Relaxed structures: BeCd4Zn3Te8

One point defect at a time was put into BeCd4Zn3Te8: Zn vacancy (site 1 of 3); Zn-on-Cd antisite (site 2 of 4); Cd vacancy (site 4 of 4). The perfect cell has 32 atoms. Its lattice was held, and the atoms relaxed.

A neutral Zn vacancy (site 1 of 3) in BeCd4Zn3Te8 (Pm), 32-atom cell, relaxed in LDA:
31
Lattice="0 -8.6378 0 -7.5265 -4.3189 0.0209 0.0396 4.3189 -14.2869" pbc="T T T"
Cd -2.486 -4.31 -14.273
Cd -2.486 -0.009 -14.273
Be -6.238 -6.478 -14.184
Be -6.244 -2.159 -14.156
Te -6.124 -6.478 -11.724
Te -6.157 -2.159 -11.706
Te -2.565 -4.295 -11.522
Te -2.565 -0.024 -11.522
Zn -5.011 -4.299 -10.656
Zn -5.011 -0.02 -10.656
Cd -1.169 2.159 -10.603
Cd -1.113 -2.159 -10.535
Te -5.056 -8.57 -8.071
Te -5.056 -4.387 -8.071
Te -1.241 -6.478 -7.854
Te -1.136 -2.159 -7.804
Zn -6.164 -2.159 -7.274
Zn -2.582 -4.26 -7.201
Zn -2.582 -0.059 -7.201
Te -6.218 -6.478 -5.017
Te -2.578 -8.663 -4.552
Te -2.578 -4.294 -4.552
Te -6.16 -2.159 -4.644
Cd -1.172 -6.478 -3.65
Cd -1.041 -2.159 -3.613
Cd -5.153 -8.488 -3.463
Cd -5.153 -4.469 -3.463
Te -1.004 -6.478 -0.858
Te -1.009 -2.159 -0.832
Te -5.235 -8.623 -0.691
Te -5.235 -4.334 -0.691

A neutral Zn-on-Cd antisite (site 2 of 4) in BeCd4Zn3Te8 (Pm), 32-atom cell, relaxed in LDA:
32
Lattice="0 -8.6378 0 -7.5265 -4.3189 0.0209 0.0396 4.3189 -14.2869" pbc="T T T"
Be -6.254 -6.478 -14.226
Be -6.234 -2.159 -14.194
Te -6.18 -6.478 -11.749
Te -6.16 -2.159 -11.735
Te -2.59 -4.306 -11.56
Te -2.59 -0.013 -11.56
Zn -5.038 -4.322 -10.742
Zn -5.038 0.004 -10.742
Cd -1.182 2.159 -10.682
Cd -1.178 -2.159 -10.619
Te -5.008 -8.644 -8.101
Te -5.008 -4.313 -8.101
Te -1.238 -6.478 -7.923
Te -1.249 -2.159 -7.867
Zn -6.225 -6.478 -7.227
Zn -6.241 -2.159 -7.192
Zn -2.532 -4.337 -7.121
Zn -2.532 0.019 -7.121
Te -6.31 -10.797 -4.582
Te -6.19 -6.478 -4.636
Te -2.477 -8.552 -4.492
Te -2.477 -4.405 -4.492
Zn -1.175 -6.478 -3.618
Cd -1.17 -2.159 -3.586
Cd -5.033 -8.649 -3.441
Cd -5.033 -4.307 -3.441
Te -1.005 -6.478 -0.981
Te -1.009 -2.159 -0.817
Te -5.226 -8.637 -0.684
Te -5.226 -4.319 -0.684
Cd -2.509 -8.607 -0.026
Cd -2.509 -4.35 -0.026

A neutral Cd vacancy (site 4 of 4) in BeCd4Zn3Te8 (Pm), 32-atom cell, relaxed in LDA:
31
Lattice="0 -8.6378 0 -7.5265 -4.3189 0.0209 0.0396 4.3189 -14.2869" pbc="T T T"
Be -6.235 -6.399 -14.217
Be -6.235 -2.239 -14.217
Te -6.155 -6.468 -11.74
Te -6.155 -2.169 -11.74
Te -2.591 -4.319 -11.568
Te -2.58 0 -11.595
Zn -5.029 0 -10.756
Zn -5.027 -4.319 -10.707
Cd -1.163 -2.159 -10.638
Cd -1.163 2.159 -10.638
Te -4.993 -8.638 -8.131
Te -5.009 -4.319 -8.062
Te -1.203 -6.487 -7.872
Te -1.203 -2.151 -7.872
Zn -6.187 -6.494 -7.093
Zn -2.52 -4.319 -7.136
Zn -6.187 -2.144 -7.093
Zn -2.533 0 -7.068
Te -6.016 -10.509 -4.53
Te -2.777 -8.638 -4.483
Te -6.016 -6.767 -4.53
Te -2.521 -4.319 -4.525
Cd -1.093 -6.562 -3.656
Cd -1.093 -2.076 -3.656
Cd -5.15 -4.319 -3.527
Te -5.33 -8.638 -0.89
Te -1.038 -6.514 -0.859
Te -1.038 -2.124 -0.859
Te -5.276 -4.319 -0.73
Cd -2.703 -8.638 -0.067
Cd -2.559 -4.319 -0.091
